Relaxed structures: In3GaSe4

A uniaxial stress strained In3GaSe4 along [100]. Positive strain is tensile. Indices refer to the conventional cell of the ordered crystal (Pm). On the hexagonal axes of the simpler crystal in which Ga and In aren't told apart, [100] is of the type <10-10>. The atoms and the rest of the lattice relaxed, so that the only stress is the imposed one.

In3GaSe4 (Pm), -1.2% uniaxial strain along [100], relaxed in PBE+D3(BJ) (VASP):
{"group": "Pm", "cell": {"a": 6.8, "b": 3.977, "c": 16.519, "beta": 90.1}, "sites": [["Ga", "1a", 0.9959, 0, 0.4142], ["Ga", "1b", 0.1629, 0.5, 0.9146], ["In", "1a", 0.6678, 0, 0.0856], ["In", "1a", 0.6693, 0, 0.9181], ["In", "1a", 0.9985, 0, 0.5744], ["In", "1b", 0.166, 0.5, 0.0748], ["In", "1b", 0.5046, 0.5, 0.5856], ["In", "1b", 0.5058, 0.5, 0.4181], ["Se", "1a", 0.3176, 0, 0.8458], ["Se", "1a", 0.3251, 0, 0.159], ["Se", "1a", 0.6737, 0, 0.6639], ["Se", "1a", 0.6797, 0, 0.3391], ["Se", "1b", 0.1536, 0.5, 0.3467], ["Se", "1b", 0.1605, 0.5, 0.6573], ["Se", "1b", 0.8396, 0.5, 0.1627], ["Se", "1b", 0.8461, 0.5, 0.8402]]}

In3GaSe4 (Pm), -2.4% uniaxial strain along [100], relaxed in PBE+D3(BJ) (VASP):
{"group": "Pm", "cell": {"a": 6.717, "b": 3.993, "c": 16.562, "beta": 90.08}, "sites": [["Ga", "1a", 0.0018, 0, 0.4141], ["Ga", "1b", 0.1585, 0.5, 0.9146], ["In", "1a", 0.0043, 0, 0.574], ["In", "1a", 0.6643, 0, 0.0856], ["In", "1a", 0.6656, 0, 0.9186], ["In", "1b", 0.1618, 0.5, 0.0744], ["In", "1b", 0.511, 0.5, 0.5856], ["In", "1b", 0.5122, 0.5, 0.4185], ["Se", "1a", 0.3122, 0, 0.8458], ["Se", "1a", 0.3185, 0, 0.1589], ["Se", "1a", 0.6778, 0, 0.6641], ["Se", "1a", 0.6833, 0, 0.3391], ["Se", "1b", 0.1582, 0.5, 0.3465], ["Se", "1b", 0.1638, 0.5, 0.6572], ["Se", "1b", 0.8337, 0.5, 0.1631], ["Se", "1b", 0.8397, 0.5, 0.8401]]}

In3GaSe4 (Pm), -3.6% uniaxial strain along [100], relaxed in PBE+D3(BJ) (VASP):
{"group": "Pm", "cell": {"a": 6.635, "b": 4.011, "c": 16.6, "beta": 90.09}, "sites": [["Ga", "1a", 0.0064, 0, 0.4141], ["Ga", "1b", 0.1551, 0.5, 0.9146], ["In", "1a", 0.0092, 0, 0.5735], ["In", "1a", 0.6619, 0, 0.0856], ["In", "1a", 0.6628, 0, 0.919], ["In", "1b", 0.1589, 0.5, 0.074], ["In", "1b", 0.5166, 0.5, 0.5856], ["In", "1b", 0.5176, 0.5, 0.419], ["Se", "1a", 0.3075, 0, 0.8457], ["Se", "1a", 0.313, 0, 0.1587], ["Se", "1a", 0.681, 0, 0.6644], ["Se", "1a", 0.6856, 0, 0.3389], ["Se", "1b", 0.1616, 0.5, 0.3464], ["Se", "1b", 0.1662, 0.5, 0.657], ["Se", "1b", 0.8291, 0.5, 0.1634], ["Se", "1b", 0.8339, 0.5, 0.8401]]}

In3GaSe4 (Pm), -3.6% uniaxial strain along [100], other dimensions held, relaxed in PBE+D3(BJ) (VASP):
{"group": "Pm", "cell": {"a": 6.635, "b": 3.964, "c": 16.466, "beta": 90.1}, "sites": [["Ga", "1a", 0.0024, 0, 0.4133], ["Ga", "1b", 0.1586, 0.5, 0.9139], ["In", "1a", 0.0051, 0, 0.5737], ["In", "1a", 0.6639, 0, 0.0861], ["In", "1a", 0.6653, 0, 0.9188], ["In", "1b", 0.1619, 0.5, 0.0742], ["In", "1b", 0.5122, 0.5, 0.5861], ["In", "1b", 0.5135, 0.5, 0.4188], ["Se", "1a", 0.3118, 0, 0.844], ["Se", "1a", 0.3168, 0, 0.1606], ["Se", "1a", 0.6787, 0, 0.6659], ["Se", "1a", 0.6825, 0, 0.3374], ["Se", "1b", 0.1592, 0.5, 0.3449], ["Se", "1b", 0.1634, 0.5, 0.6586], ["Se", "1b", 0.8336, 0.5, 0.1648], ["Se", "1b", 0.838, 0.5, 0.8388]]}
